Relaxed structures: TaMo2B6

In TaMo2B6, every Mo atom was replaced by Mn or W. Each began in the structure of TaMo2B6, and the atoms and the lattice relaxed within its symmetry.

TaMn2B6 (P6/mmm), held on the lattice of TaMo2B6, spin-polarized, relaxed in PBEsol (VASP):
{"group": "P6/mmm", "cell": {"a": 3.06, "c": 9.749}, "sites": [["B", "2c", "1/3", "2/3", 0], ["B", "4h", "1/3", "2/3", 0.3206], ["Mn", "2e", 0, 0, 0.1621], ["Ta", "1b", 0, 0, 0.5]]}
